Relaxed structures: HfSnO4

A uniaxial stress strained HfSnO4 along [001]. Positive strain is tensile. Indices refer to the conventional cell of the ordered crystal (P21/c). On the tetragonal axes of the simpler crystal in which Sn and Hf aren't told apart, [001] is of the type <101>. The atoms and the rest of the lattice relaxed, so that the only stress is the imposed one.

HfSnO4 (P21/c), relaxed in PBEsol (VASP):
{"group": "P2_1/c", "cell": {"a": 5.78, "b": 4.79, "c": 5.762, "beta": 112.21}, "sites": [["Hf", "2d", 0.5, 0, 0.5], ["O", "4e", 0.1538, 0.6976, 0.8491], ["O", "4e", 0.3477, 0.1925, 0.1524], ["Sn", "2a", 0, 0, 0]]}

HfSnO4 (P21/c), +1% uniaxial strain along [001], relaxed in PBEsol (VASP):
{"group": "P2_1/c", "cell": {"a": 5.794, "b": 4.759, "c": 5.819, "beta": 112.65}, "sites": [["Hf", "2d", 0.5, 0, 0.5], ["O", "4e", 0.154, 0.6992, 0.8479], ["O", "4e", 0.3476, 0.194, 0.154], ["Sn", "2a", 0, 0, 0]]}

HfSnO4 (P21/c), +2% uniaxial strain along [001], relaxed in PBEsol (VASP):
{"group": "P2_1/c", "cell": {"a": 5.808, "b": 4.729, "c": 5.877, "beta": 113.09}, "sites": [["Hf", "2d", 0.5, 0, 0.5], ["O", "4e", 0.1541, 0.7006, 0.8468], ["O", "4e", 0.3476, 0.1953, 0.1554], ["Sn", "2a", 0, 0, 0]]}

HfSnO4 (P21/c), +3% uniaxial strain along [001], relaxed in PBEsol (VASP):
{"group": "P2_1/c", "cell": {"a": 5.821, "b": 4.7, "c": 5.935, "beta": 113.52}, "sites": [["Hf", "2d", 0.5, 0, 0.5], ["O", "4e", 0.1542, 0.7018, 0.8459], ["O", "4e", 0.3477, 0.1965, 0.1567], ["Sn", "2a", 0, 0, 0]]}

HfSnO4 (P21/c), +3% uniaxial strain along [001], other dimensions held, relaxed in PBEsol (VASP):
{"group": "P2_1/c", "cell": {"a": 5.805, "b": 4.79, "c": 5.935, "beta": 112.81}, "sites": [["Hf", "2d", 0.5, 0, 0.5], ["O", "4e", 0.1533, 0.6981, 0.8474], ["O", "4e", 0.3491, 0.1935, 0.1563], ["Sn", "2a", 0, 0, 0]]}
